Relaxed structures: InAlO3

In InAlO3, every In atom was replaced by Y, La or Bi. Each began in the structure of InAlO3, and the atoms and the lattice relaxed within its symmetry.

YAlO3 (R3m), unstable to distortion according to a learned potential, relaxed in PBE+D3(BJ) (VASP):
{"group": "R3m", "cell": {"a": 3.379, "c": 19.094}, "sites": [["Al", "3a", 0, 0, 0.1818], ["O", "3a", 0, 0, 0.0491], ["O", "3a", 0, 0, 0.5718], ["O", "3a", 0, 0, 0.8158], ["Y", "3a", 0, 0, 0.6845]]}

LaAlO3 (R3m), unstable to distortion according to a learned potential, relaxed in PBE+D3(BJ) (VASP):
{"group": "R3m", "cell": {"a": 3.471, "c": 19.398}, "sites": [["Al", "3a", 0, 0, 0.171], ["La", "3a", 0, 0, 0.6809], ["O", "3a", 0, 0, 0.0639], ["O", "3a", 0, 0, 0.5695], ["O", "3a", 0, 0, 0.8176]]}

BiAlO3 (R3m), unstable to distortion according to a learned potential, relaxed in PBE+D3(BJ) (VASP):
{"group": "R3m", "cell": {"a": 3.179, "c": 22.206}, "sites": [["Al", "3a", 0, 0, 0.184], ["Bi", "3a", 0, 0, 0.6697], ["O", "3a", 0, 0, 0.0595], ["O", "3a", 0, 0, 0.5679], ["O", "3a", 0, 0, 0.8219]]}

LaAlO3 (R3m), held on the lattice of InAlO3, relaxed in PBE+D3(BJ) (VASP):
{"group": "R3m", "cell": {"a": 3.155, "c": 20.92}, "sites": [["Al", "3a", 0, 0, 0.8213], ["La", "3a", 0, 0, 0.3263], ["O", "3a", 0, 0, 0.1816], ["O", "3a", 0, 0, 0.4296], ["O", "3a", 0, 0, 0.9383]]}
